Tetragonal Sr2RuMnO6 from first principles

This crystal was built from Sr2RuMnO6 (I4/m) by rearranging the Mn and Ru atoms into a pattern of space group P4/mbm.

Method
We optimised the atoms and lattice with plane-wave r2SCAN in VASP, keeping the symmetry. For comparison we relaxed it with PBEsol (Quantum ESPRESSO) and the machine-learned potential CHGNet 0.3.0.

Computing times, on virtual CPUs of a shared Intel Xeon server
Method | k-points | One run
r2SCAN (VASP) | 6×6×4 | not given
r2SCAN (GPAW) | 6×6×4 | 18 min on 8 CPUs
PBEsol (Quantum ESPRESSO) | 6×6×4 | not given
mBEEF (VASP) | 6×6×4 | not given
HSE06 (VASP) | 3×3×2 | not given
CHGNet 0.3.0 | n/a | 1 s on 1 CPU
PBEsol+DMFT (w2dynamics) | 6×6×4 | not given
One run is the wall time to compute the 20-atom cell from scratch, at fixed geometry with those k-points, plus any analysis of its bands, orbitals and charges, which differs between methods. DMFT's k-points and times are for primitive cells, which can have fewer atoms, and one run covers its bands and all the iterations of its loop.

r2SCAN tends to overstate a metal's moments. The formation energy's elemental references include antiferromagnetic fcc Mn. The density of states is a broadened average over interpolated bands, and can be 20% or more from the value at the Fermi level itself. Bulk Sr2RuMnO6 (P4/mbm order) was computed with parallel spins. At its relaxed geometry under PBEsol, one antiparallel start ends within 15 meV per magnetic atom, so the true order is left open. That test may not hold for r2SCAN, which finds much larger moments.

Structure
Tetragonal, P4/mbm (No. 127), with a = 5.458 Å, c = 7.891 Å
O 4e (0, 0, 0.251), 4h (0.246, 0.254, 1/2), 4g (0.302, 0.198, 0)
Mn 2b (0, 0, 1/2)
Ru 2a (0, 0, 0)
Sr 4f (0, 1/2, 0.268)

Properties
Property | Method and value
Formation energy (eV/atom) | r2SCAN gives −2.363
Spin moment per atom (μB) | r2SCAN gives 0.59, PBEsol gives 0.42
Volume per atom (Å³) | r2SCAN gives 11.75, CHGNet 0.3.0 gives 12.45
Density of states within 0.4 eV of E_F (states/eV per atom) | r2SCAN gives 0.21, PBEsol gives 0.43

It has no band gap in r2SCAN, and the states at the Fermi level are mainly Ru d and Mn d. Dynamical mean-field theory (PBEsol+DMFT in w2dynamics; U = 6.8 eV and J = 0.76 eV on Mn d; U = 4.8 eV and J = 0.62 eV on Ru d; a static U of 8 eV on O p) describes the paramagnet at 600 K. Such results depend on U and J, and some true Mott insulators stay metals. The paramagnet is a metal whose carriers scatter off the localised d electrons of Mn, so no mass enhancement is given. It has unscreened d moments of up to 3.0 μB.

Experiment
A sample of this composition has been made, with a cell that fits I4/mcm (King et al., 2011).

Stability
At 0 K, CHGNet 0.3.0 finds it unstable, with imaginary vibration at the zone centre (down to 29i cm⁻¹).